Relaxed structures: SrMgAu2Zn2

In SrMgAu2Zn2, every Au atom was replaced by Cu, Pd or Ag. Each began in the structure of SrMgAu2Zn2, and the atoms and the lattice relaxed within its symmetry.

SrMgAu2Zn2 (P-3m1), relaxed in r2SCAN+SOC (our DFT code):
{"group": "P-3m1", "cell": {"a": 4.48, "c": 7.224}, "sites": [["Au", "2d", "1/3", "2/3", 0.3047], ["Mg", "1b", 0, 0, 0.5], ["Sr", "1a", 0, 0, 0], ["Zn", "2d", "1/3", "2/3", 0.6861]]}

SrMgAu2Zn2 (P-3m1), relaxed in OFR2 (VASP):
{"group": "P-3m1", "cell": {"a": 4.465, "c": 7.132}, "sites": [["Au", "2d", "1/3", "2/3", 0.3041], ["Mg", "1b", 0, 0, 0.5], ["Sr", "1a", 0, 0, 0], ["Zn", "2d", "1/3", "2/3", 0.6895]]}

SrMgAu2Zn2 (P-3m1), relaxed in HSE06 (our DFT code):
{"group": "P-3m1", "cell": {"a": 4.525, "c": 7.301}, "sites": [["Au", "2d", "1/3", "2/3", 0.3044], ["Mg", "1b", 0, 0, 0.5], ["Sr", "1a", 0, 0, 0], ["Zn", "2d", "1/3", "2/3", 0.6877]]}

SrMgAu2Zn2 (P-3m1), relaxed in HISS (our DFT code):
{"group": "P-3m1", "cell": {"a": 4.516, "c": 7.317}, "sites": [["Au", "2d", "1/3", "2/3", 0.3056], ["Mg", "1b", 0, 0, 0.5], ["Sr", "1a", 0, 0, 0], ["Zn", "2d", "1/3", "2/3", 0.6869]]}

SrMgCu2Zn2 (P-3m1), relaxed in r2SCAN+SOC (our DFT code):
{"group": "P-3m1", "cell": {"a": 4.328, "c": 7.167}, "sites": [["Cu", "2d", "1/3", "2/3", 0.3267], ["Mg", "1b", 0, 0, 0.5], ["Sr", "1a", 0, 0, 0], ["Zn", "2d", "1/3", "2/3", 0.6821]]}

SrMgCu2Zn2 (P-3m1), relaxed in OFR2 (VASP):
{"group": "P-3m1", "cell": {"a": 4.293, "c": 7.093}, "sites": [["Cu", "2d", "1/3", "2/3", 0.324], ["Mg", "1b", 0, 0, 0.5], ["Sr", "1a", 0, 0, 0], ["Zn", "2d", "1/3", "2/3", 0.683]]}

SrMgCu2Zn2 (P-3m1), relaxed in HSE06 (our DFT code):
{"group": "P-3m1", "cell": {"a": 4.389, "c": 7.252}, "sites": [["Cu", "2d", "1/3", "2/3", 0.3219], ["Mg", "1b", 0, 0, 0.5], ["Sr", "1a", 0, 0, 0], ["Zn", "2d", "1/3", "2/3", 0.6854]]}

SrMgCu2Zn2 (P-3m1), relaxed in HISS (our DFT code):
{"group": "P-3m1", "cell": {"a": 4.387, "c": 7.252}, "sites": [["Cu", "2d", "1/3", "2/3", 0.3227], ["Mg", "1b", 0, 0, 0.5], ["Sr", "1a", 0, 0, 0], ["Zn", "2d", "1/3", "2/3", 0.6843]]}

SrMgPd2Zn2 (P-3m1), relaxed in PBEsol (our DFT code):
{"group": "P-3m1", "cell": {"a": 4.387, "c": 7.073}, "sites": [["Mg", "1b", 0, 0, 0.5], ["Pd", "2d", "1/3", "2/3", 0.3201], ["Sr", "1a", 0, 0, 0], ["Zn", "2d", "1/3", "2/3", 0.6902]]}

SrMgPd2Zn2 (P-3m1), relaxed in r2SCAN+SOC (our DFT code):
{"group": "P-3m1", "cell": {"a": 4.406, "c": 7.189}, "sites": [["Mg", "1b", 0, 0, 0.5], ["Pd", "2d", "1/3", "2/3", 0.3224], ["Sr", "1a", 0, 0, 0], ["Zn", "2d", "1/3", "2/3", 0.6874]]}

SrMgPd2Zn2 (P-3m1), relaxed in OFR2 (VASP):
{"group": "P-3m1", "cell": {"a": 4.383, "c": 7.116}, "sites": [["Mg", "1b", 0, 0, 0.5], ["Pd", "2d", "1/3", "2/3", 0.3212], ["Sr", "1a", 0, 0, 0], ["Zn", "2d", "1/3", "2/3", 0.6894]]}

SrMgPd2Zn2 (P-3m1), relaxed in HSE06 (our DFT code):
{"group": "P-3m1", "cell": {"a": 4.424, "c": 7.327}, "sites": [["Mg", "1b", 0, 0, 0.5], ["Pd", "2d", "1/3", "2/3", 0.3324], ["Sr", "1a", 0, 0, 0], ["Zn", "2d", "1/3", "2/3", 0.6935]]}

SrMgPd2Zn2 (P-3m1), relaxed in HISS (our DFT code):
{"group": "P-3m1", "cell": {"a": 4.422, "c": 7.336}, "sites": [["Mg", "1b", 0, 0, 0.5], ["Pd", "2d", "1/3", "2/3", 0.3335], ["Sr", "1a", 0, 0, 0], ["Zn", "2d", "1/3", "2/3", 0.6929]]}

SrMgAg2Zn2 (P-3m1), relaxed in PBEsol (our DFT code):
{"group": "P-3m1", "cell": {"a": 4.524, "c": 7.118}, "sites": [["Ag", "2d", "1/3", "2/3", 0.3112], ["Mg", "1b", 0, 0, 0.5], ["Sr", "1a", 0, 0, 0], ["Zn", "2d", "1/3", "2/3", 0.6943]]}

SrMgAg2Zn2 (P-3m1), relaxed in r2SCAN+SOC (our DFT code):
{"group": "P-3m1", "cell": {"a": 4.547, "c": 7.258}, "sites": [["Ag", "2d", "1/3", "2/3", 0.3141], ["Mg", "1b", 0, 0, 0.5], ["Sr", "1a", 0, 0, 0], ["Zn", "2d", "1/3", "2/3", 0.6914]]}

SrMgAg2Zn2 (P-3m1), relaxed in OFR2 (VASP):
{"group": "P-3m1", "cell": {"a": 4.509, "c": 7.178}, "sites": [["Ag", "2d", "1/3", "2/3", 0.313], ["Mg", "1b", 0, 0, 0.5], ["Sr", "1a", 0, 0, 0], ["Zn", "2d", "1/3", "2/3", 0.6924]]}

SrMgAg2Zn2 (P-3m1), relaxed in HSE06 (our DFT code):
{"group": "P-3m1", "cell": {"a": 4.589, "c": 7.377}, "sites": [["Ag", "2d", "1/3", "2/3", 0.3132], ["Mg", "1b", 0, 0, 0.5], ["Sr", "1a", 0, 0, 0], ["Zn", "2d", "1/3", "2/3", 0.6943]]}

SrMgAg2Zn2 (P-3m1), relaxed in HISS (our DFT code):
{"group": "P-3m1", "cell": {"a": 4.591, "c": 7.378}, "sites": [["Ag", "2d", "1/3", "2/3", 0.3137], ["Mg", "1b", 0, 0, 0.5], ["Sr", "1a", 0, 0, 0], ["Zn", "2d", "1/3", "2/3", 0.6931]]}

SrMgCu2Zn2 (P-3m1), held on the lattice of SrMgAu2Zn2, relaxed in r2SCAN (our DFT code):
{"group": "P-3m1", "cell": {"a": 4.492, "c": 7.23}, "sites": [["Cu", "2d", "1/3", "2/3", 0.3295], ["Mg", "1b", 0, 0, 0.5], ["Sr", "1a", 0, 0, 0], ["Zn", "2d", "1/3", "2/3", 0.6786]]}

SrMgCu2Zn2 (P-3m1), held on the lattice of SrMgAu2Zn2, relaxed in PBEsol (our DFT code):
{"group": "P-3m1", "cell": {"a": 4.477, "c": 7.106}, "sites": [["Cu", "2d", "1/3", "2/3", 0.3252], ["Mg", "1b", 0, 0, 0.5], ["Sr", "1a", 0, 0, 0], ["Zn", "2d", "1/3", "2/3", 0.6813]]}

SrMgCu2Zn2 (P-3m1), held on the lattice of SrMgAu2Zn2, relaxed in r2SCAN+SOC (our DFT code):
{"group": "P-3m1", "cell": {"a": 4.48, "c": 7.221}, "sites": [["Cu", "2d", "1/3", "2/3", 0.3293], ["Mg", "1b", 0, 0, 0.5], ["Sr", "1a", 0, 0, 0], ["Zn", "2d", "1/3", "2/3", 0.6788]]}

SrMgCu2Zn2 (P-3m1), held on the lattice of SrMgAu2Zn2, relaxed in OFR2 (VASP):
{"group": "P-3m1", "cell": {"a": 4.465, "c": 7.133}, "sites": [["Cu", "2d", "1/3", "2/3", 0.3271], ["Mg", "1b", 0, 0, 0.5], ["Sr", "1a", 0, 0, 0], ["Zn", "2d", "1/3", "2/3", 0.6803]]}

SrMgCu2Zn2 (P-3m1), held on the lattice of SrMgAu2Zn2, relaxed in HSE06 (our DFT code):
{"group": "P-3m1", "cell": {"a": 4.525, "c": 7.301}, "sites": [["Cu", "2d", "1/3", "2/3", 0.3245], ["Mg", "1b", 0, 0, 0.5], ["Sr", "1a", 0, 0, 0], ["Zn", "2d", "1/3", "2/3", 0.683]]}

SrMgCu2Zn2 (P-3m1), held on the lattice of SrMgAu2Zn2, relaxed in HISS (our DFT code):
{"group": "P-3m1", "cell": {"a": 4.516, "c": 7.316}, "sites": [["Cu", "2d", "1/3", "2/3", 0.3255], ["Mg", "1b", 0, 0, 0.5], ["Sr", "1a", 0, 0, 0], ["Zn", "2d", "1/3", "2/3", 0.6817]]}
